Relaxed structures: Ti2VPt

One point defect at a time was put into Ti2VPt: V vacancy; Pt vacancy. The perfect cell has 32 atoms. Its lattice was held, and the atoms relaxed.

A neutral V vacancy in Ti2VPt (Fm-3m), 32-atom cell, spin-polarized, relaxed in PBEsol (Quantum ESPRESSO):
{"group": "Fm-3m", "cell": {"a": 12.321}, "sites": [["Pt", "8c", 0.25, 0.25, 0.25], ["Pt", "24e", 0, 0, 0.2477], ["Ti", "32f", 0.1225, 0.1225, 0.3775], ["Ti", "32f", 0.1257, 0.1257, 0.1257], ["V", "4a", 0, 0, 0], ["V", "24d", 0, 0.25, 0.25]]}

A neutral V vacancy in Ti2VPt (Fm-3m), 32-atom cell, spin-polarized, relaxed in r2SCAN (our DFT code) (doubtful):
{"group": "Fm-3m", "cell": {"a": 12.482}, "sites": [["Pt", "8c", 0.25, 0.25, 0.25], ["Pt", "24e", 0, 0, 0.2432], ["Ti", "32f", 0.1198, 0.1198, 0.3802], ["Ti", "32f", 0.1274, 0.1274, 0.1274], ["V", "4a", 0, 0, 0], ["V", "24d", 0, 0.25, 0.25]]}

A neutral Pt vacancy in Ti2VPt (Fm-3m), 32-atom cell, spin-polarized, relaxed in PBEsol (Quantum ESPRESSO):
{"group": "Fm-3m", "cell": {"a": 12.321}, "sites": [["Pt", "4b", 0, 0, 0.5], ["Pt", "24d", 0, 0.25, 0.25], ["Ti", "32f", 0.1181, 0.1181, 0.1181], ["Ti", "32f", 0.1254, 0.1254, 0.3746], ["V", "8c", 0.25, 0.25, 0.25], ["V", "24e", 0, 0, 0.2542]]}

A neutral Pt vacancy in Ti2VPt (Fm-3m), 32-atom cell, spin-polarized, relaxed in r2SCAN (our DFT code):
{"group": "Fm-3m", "cell": {"a": 12.482}, "sites": [["Pt", "4b", 0, 0, 0.5], ["Pt", "24d", 0, 0.25, 0.25], ["Ti", "32f", 0.116, 0.116, 0.116], ["Ti", "32f", 0.126, 0.126, 0.374], ["V", "8c", 0.25, 0.25, 0.25], ["V", "24e", 0, 0, 0.2569]]}
